Relaxed structures from a DFT study of Be on Al's site in AlSb (F-43m)

They can include metastable forms, forms that only their symmetry keeps from distorting, and reference structures, such as a clean host or a free molecule. Many lattices were held, and may come from another functional.

A supercell with the defect (31 Al, 1 Be and 32 Sb atoms, charge -1), relaxed in r2SCAN:
64
Lattice="0 12.3673 0 -12.3673 0 0 0 0 12.3673" pbc="T T T"
Be 0.001 0.003 0
Al -9.318 3.052 0.026
Al -12.366 6.184 -0.001
Al -6.183 6.187 0.001
Al -3.051 9.319 0.028
Sb -10.921 1.451 1.448
Sb -1.447 10.922 1.446
Sb -4.627 1.537 1.538
Sb -7.742 4.626 1.536
Sb -1.544 4.624 1.542
Sb -10.824 7.744 1.545
Sb -4.625 7.745 1.541
Sb -7.744 10.825 1.547
Al -0.03 9.317 3.049
Al -3.051 12.339 3.049
Al -9.321 0.028 3.051
Al -12.342 3.05 3.051
Al -6.185 3.081 3.08
Al -9.281 6.184 3.086
Al -3.085 6.183 3.085
Al -6.185 9.282 3.088
Sb -7.743 1.537 4.624
Sb -1.542 1.538 4.625
Sb -10.83 4.625 4.625
Sb -4.634 4.627 4.63
Sb -7.73 7.73 4.638
Sb -1.539 7.742 4.626
Sb -10.824 10.819 4.624
Sb -4.625 10.829 4.626
Al -6.184 0.001 6.184
Al -9.281 3.086 6.184
Al -3.084 3.082 6.183
Al -6.179 6.179 6.179
Al 0.001 6.184 6.184
Al -9.28 9.281 6.185
Al -3.085 9.282 6.185
Al -12.365 12.364 6.184
Sb -10.825 1.544 7.744
Sb -4.626 1.539 7.745
Sb -7.731 4.638 7.731
Sb -1.54 4.626 7.742
Sb -10.83 7.745 7.745
Sb -4.637 7.73 7.73
Sb -7.743 10.832 7.744
Sb -1.545 10.826 7.745
Al -3.051 0.03 9.32
Al -6.185 3.087 9.282
Al -0.029 3.051 9.315
Al -9.28 6.186 9.281
Al -3.086 6.186 9.283
Al -12.341 9.32 9.319
Al -6.185 9.28 9.279
Al -9.318 12.342 9.318
Sb -7.743 1.544 10.825
Sb -10.824 4.625 10.82
Sb -4.627 4.626 10.83
Sb -7.743 7.745 10.832
Sb -1.544 7.745 10.827
Sb -4.626 10.822 10.822
Sb -1.447 1.45 10.921
Sb -10.92 10.922 10.921
Al -3.052 3.05 12.34
Al -9.318 9.32 12.342
Al -6.187 12.363 12.364

A supercell with the defect (107 Al, 1 Be and 108 Sb atoms, charge -1), relaxed in r2SCAN:
216
Lattice="0 18.5509 0 -18.5509 0 0 0 0 18.5509" pbc="T T T"
Al -12.382 0 0
Al -6.168 0 0
Be 0 0 0
Al -15.506 3.045 0.029
Al -9.275 3.088 0
Al -12.38 6.171 0.002
Al 0 6.168 0
Al -15.462 9.276 0
Al -9.275 9.276 0
Al -3.088 9.276 0
Al -6.17 12.38 0.002
Al 0 12.383 0
Al -9.275 15.463 0
Al -3.045 15.506 0.029
Sb -17.107 1.444 1.444
Sb -1.444 17.107 1.444
Sb -10.826 1.544 1.545
Sb -4.619 1.543 1.543
Sb -13.933 4.618 1.538
Sb -7.727 4.635 1.546
Sb -1.543 4.619 1.543
Sb -17.007 7.725 1.545
Sb -10.827 7.724 1.542
Sb -4.635 7.727 1.546
Sb -13.916 10.824 1.546
Sb -7.724 10.827 1.542
Sb -1.544 10.825 1.545
Sb -17.008 13.932 1.543
Sb -10.824 13.916 1.546
Sb -4.619 13.932 1.538
Sb -13.932 17.008 1.543
Sb -7.726 17.007 1.545
Al -15.506 0.029 3.045
Al -18.521 3.045 3.045
Al -0.029 15.506 3.045
Al -3.045 18.522 3.045
Al -9.275 0 3.088
Al -12.376 3.09 3.09
Al -6.172 3.083 3.083
Al -15.461 6.175 3.09
Al -9.276 6.182 3.089
Al -3.083 6.173 3.083
Al -12.369 9.275 3.089
Al -6.181 9.276 3.089
Al 0 9.276 3.088
Al -15.468 12.378 3.083
Al -9.275 12.37 3.089
Al -3.09 12.376 3.09
Al -12.378 15.468 3.083
Al -6.175 15.461 3.09
Sb -13.933 1.538 4.619
Sb -7.727 1.546 4.635
Sb -1.543 1.543 4.619
Sb -17.013 4.618 4.619
Sb -10.823 4.636 4.636
Sb -4.636 4.635 4.636
Sb -13.915 7.728 4.636
Sb -7.729 7.729 4.636
Sb -1.546 7.727 4.635
Sb -17.005 10.824 4.635
Sb -10.822 10.822 4.636
Sb -4.636 10.823 4.636
Sb -13.916 13.915 4.636
Sb -7.728 13.915 4.636
Sb -1.538 13.932 4.619
Sb -17.008 17.008 4.619
Sb -10.824 17.005 4.635
Sb -4.619 17.013 4.619
Al -12.38 0.002 6.17
Al -6.17 -0.002 6.17
Al 0 0 6.168
Al -15.461 3.09 6.175
Al -9.276 3.089 6.181
Al -3.083 3.083 6.172
Al -18.549 6.171 6.17
Al -12.368 6.182 6.182
Al -6.181 6.181 6.181
Al -15.462 9.275 6.181
Al -9.275 9.276 6.182
Al -3.089 9.276 6.181
Al -12.37 12.37 6.181
Al -6.182 12.369 6.182
Al -0.002 12.38 6.17
Al -15.468 15.468 6.172
Al -9.275 15.462 6.181
Al -3.09 15.461 6.175
Sb -17.007 1.544 7.726
Sb -10.827 1.542 7.724
Sb -4.635 1.546 7.727
Sb -13.915 4.636 7.728
Sb -7.729 4.636 7.729
Sb -1.546 4.635 7.727
Sb -17.009 7.724 7.724
Sb -10.822 7.729 7.729
Sb -4.636 7.729 7.729
Sb -13.915 10.822 7.729
Sb -7.729 10.822 7.729
Sb -1.542 10.827 7.724
Sb -17.005 13.916 7.727
Sb -10.822 13.915 7.729
Sb -4.636 13.915 7.728
Sb -13.916 17.005 7.727
Sb -7.724 17.009 7.724
Sb -1.544 17.007 7.726
Al -15.462 0 9.275
Al -9.275 0 9.275
Al -3.088 0 9.275
Al -12.369 3.089 9.275
Al -6.181 3.089 9.276
Al 0 3.088 9.275
Al -15.462 6.182 9.275
Al -9.275 6.182 9.275
Al -3.089 6.182 9.276
Al -12.369 9.276 9.275
Al -6.182 9.276 9.275
Al 0 9.276 9.275
Al -15.462 12.37 9.276
Al -9.275 12.369 9.275
Al -3.089 12.37 9.275
Al -12.369 15.462 9.276
Al -6.181 15.462 9.275
Al 0 15.463 9.275
Sb -13.916 1.546 10.824
Sb -7.724 1.542 10.828
Sb -1.544 1.544 10.826
Sb -17.005 4.635 10.824
Sb -10.822 4.636 10.822
Sb -4.636 4.636 10.823
Sb -13.915 7.729 10.822
Sb -7.729 7.729 10.822
Sb -1.542 7.724 10.828
Sb -17.009 10.827 10.828
Sb -10.822 10.822 10.822
Sb -4.636 10.822 10.822
Sb -13.915 13.915 10.823
Sb -7.729 13.915 10.822
Sb -1.546 13.916 10.824
Sb -17.007 17.007 10.826
Sb -10.827 17.009 10.828
Sb -4.635 17.005 10.824
Al -12.38 -0.002 12.38
Al -6.17 0.002 12.38
Al 0 0 12.382
Al -15.468 3.083 12.378
Al -9.275 3.089 12.369
Al -3.09 3.09 12.376
Al -12.37 6.181 12.37
Al -6.182 6.182 12.368
Al -0.002 6.171 12.38
Al -15.462 9.276 12.369
Al -9.275 9.276 12.369
Al -3.089 9.275 12.369
Al -18.549 12.38 12.38
Al -12.368 12.369 12.368
Al -6.181 12.37 12.37
Al -15.461 15.461 12.376
Al -9.276 15.462 12.369
Al -3.083 15.468 12.378
Sb -17.008 1.543 13.932
Sb -10.824 1.546 13.916
Sb -4.619 1.538 13.933
Sb -13.916 4.635 13.916
Sb -7.728 4.636 13.915
Sb -1.538 4.618 13.933
Sb -17.005 7.727 13.916
Sb -10.822 7.729 13.915
Sb -4.636 7.728 13.915
Sb -13.915 10.823 13.915
Sb -7.729 10.822 13.915
Sb -1.546 10.824 13.916
Sb -17.013 13.932 13.933
Sb -10.823 13.915 13.915
Sb -4.636 13.915 13.916
Sb -13.933 17.013 13.933
Sb -7.727 17.005 13.916
Sb -1.543 17.008 13.932
Al -9.275 0 15.462
Al -3.045 0.029 15.506
Al -0.029 3.045 15.506
Al -12.378 3.083 15.468
Al -6.175 3.09 15.461
Al -15.468 6.173 15.468
Al -9.275 6.182 15.462
Al -3.09 6.175 15.461
Al -12.369 9.276 15.462
Al -6.181 9.275 15.462
Al 0 9.276 15.462
Al -15.461 12.376 15.461
Al -9.276 12.37 15.462
Al -3.083 12.378 15.468
Al -18.521 15.506 15.506
Al -12.376 15.461 15.461
Al -6.172 15.468 15.468
Al -15.506 18.522 15.506
Sb -13.932 1.543 17.008
Sb -7.726 1.544 17.007
Sb -17.008 4.619 17.008
Sb -10.824 4.635 17.005
Sb -4.619 4.618 17.013
Sb -13.916 7.727 17.005
Sb -7.724 7.724 17.009
Sb -1.544 7.725 17.007
Sb -17.007 10.825 17.007
Sb -10.827 10.827 17.009
Sb -4.635 10.824 17.005
Sb -13.933 13.932 17.013
Sb -7.727 13.916 17.005
Sb -1.543 13.932 17.008
Sb -10.826 17.007 17.007
Sb -4.619 17.008 17.008
Sb -1.444 1.444 17.107
Sb -17.107 17.107 17.107
Al -3.045 3.045 18.521
Al -6.17 6.171 18.549
Al -12.38 12.38 18.549
Al -15.506 15.506 18.521

A supercell with the defect (31 Al, 1 Be and 32 Sb atoms, charge -1), relaxed in HSE06 with r2SCAN's correction to the forces for the k-mesh:
64
Lattice="0 12.3073 0 -12.3073 0 0 0 0 12.3073" pbc="T T T"
Al -6.153 0.001 0
Be 0 0.001 0
Al -9.272 3.035 0.026
Al -3.036 9.272 0.028
Sb -10.869 1.438 1.439
Sb -1.439 10.869 1.438
Sb -4.603 1.536 1.538
Sb -7.705 4.603 1.532
Sb -1.536 4.604 1.536
Sb -10.772 7.704 1.536
Sb -4.604 7.702 1.532
Sb -7.703 10.771 1.536
Al -9.272 0.027 3.034
Al -12.28 3.035 3.035
Al -0.028 9.272 3.035
Al -3.035 12.279 3.036
Al -6.154 3.071 3.071
Al -9.237 6.155 3.07
Al -3.072 6.152 3.071
Al -6.154 9.235 3.07
Sb -7.705 1.531 4.604
Sb -1.536 1.535 4.604
Sb -10.776 4.604 4.603
Sb -4.614 4.611 4.615
Sb -7.697 7.695 4.614
Sb -1.533 7.703 4.603
Sb -10.772 10.771 4.604
Sb -4.604 10.774 4.604
Al -6.154 0 6.153
Al 0.001 0 6.154
Al -9.236 3.072 6.153
Al -3.071 3.07 6.153
Al -6.155 6.155 6.153
Al 0.001 6.155 6.153
Al -9.237 9.237 6.154
Al -3.071 9.235 6.154
Sb -10.771 1.537 7.704
Sb -4.604 1.531 7.704
Sb -7.696 4.614 7.695
Sb -1.532 4.604 7.703
Sb -10.777 7.706 7.705
Sb -4.615 7.695 7.696
Sb -7.706 10.777 7.704
Sb -1.537 10.771 7.704
Al -6.154 3.071 9.235
Al -9.236 6.155 9.236
Al -3.072 6.154 9.235
Al -6.155 9.238 9.237
Al -3.035 0.027 9.272
Al -0.028 3.036 9.271
Al -12.281 9.274 9.273
Al -9.273 12.281 9.273
Sb -7.703 1.536 10.771
Sb -10.771 4.604 10.77
Sb -4.604 4.602 10.775
Sb -7.705 7.705 10.777
Sb -1.538 7.703 10.771
Sb -4.604 10.771 10.772
Sb -1.438 1.438 10.869
Sb -10.87 10.871 10.87
Al -3.035 3.035 12.28
Al -6.154 6.153 12.306
Al 0 6.154 12.306
Al -9.273 9.274 12.28

A supercell with the defect (31 Al, 1 Be and 32 Sb atoms, charge -1), relaxed in PBEsol with r2SCAN's correction to the forces for the k-mesh:
64
Lattice="0 12.3379 0 -12.3379 0 0 0 0 12.3379" pbc="T T T"
Al -9.299 3.039 0.028
Al -6.168 6.172 0
Al -3.039 9.301 0.032
Al -6.17 12.334 0
Sb -10.906 1.431 1.433
Sb -1.429 10.912 1.429
Sb -4.614 1.535 1.538
Sb -7.725 4.613 1.53
Sb -1.541 4.612 1.54
Sb -10.8 7.728 1.538
Sb -4.613 7.727 1.536
Sb -7.725 10.797 1.544
Al -9.301 0.027 3.041
Al -12.311 3.038 3.039
Al -0.032 9.299 3.037
Al -3.039 12.308 3.039
Al -6.171 3.075 3.074
Al -9.263 6.167 3.073
Al -3.079 6.168 3.079
Al -6.171 9.257 3.082
Sb -7.727 1.532 4.613
Sb -1.538 1.534 4.614
Sb -10.806 4.611 4.612
Sb -4.625 4.617 4.622
Sb -7.716 7.704 4.624
Sb -1.534 7.726 4.613
Sb -10.799 10.791 4.613
Sb -4.613 10.803 4.613
Al -6.166 0.002 6.168
Al -9.259 3.08 6.169
Al -3.076 3.076 6.169
Al -12.336 6.171 6.168
Al -6.168 6.163 6.168
Al -9.256 9.257 6.168
Al -3.078 9.26 6.17
Al -12.335 12.335 6.17
Sb -10.798 1.541 7.726
Sb -4.614 1.536 7.728
Sb -7.717 4.627 7.718
Sb -1.535 4.616 7.724
Sb -10.806 7.729 7.726
Sb -4.626 7.711 7.711
Sb -7.725 10.808 7.724
Sb -1.542 10.801 7.727
Al -3.042 0.03 9.301
Al -0.032 3.041 9.295
Al -6.171 3.081 9.262
Al -9.262 6.174 9.262
Al -3.079 6.172 9.26
Al -12.31 9.303 9.299
Al -6.169 9.26 9.256
Al -9.297 12.311 9.297
Sb -7.724 1.538 10.8
Sb -10.799 4.611 10.796
Sb -4.613 4.614 10.806
Sb -7.725 7.729 10.806
Sb -1.541 7.729 10.8
Sb -4.614 10.794 10.798
Sb -1.433 1.434 10.906
Sb -10.906 10.91 10.906
Be -12.335 0.006 12.333
Al -3.041 3.04 12.31
Al 0 6.169 12.336
Al -9.298 9.303 12.309
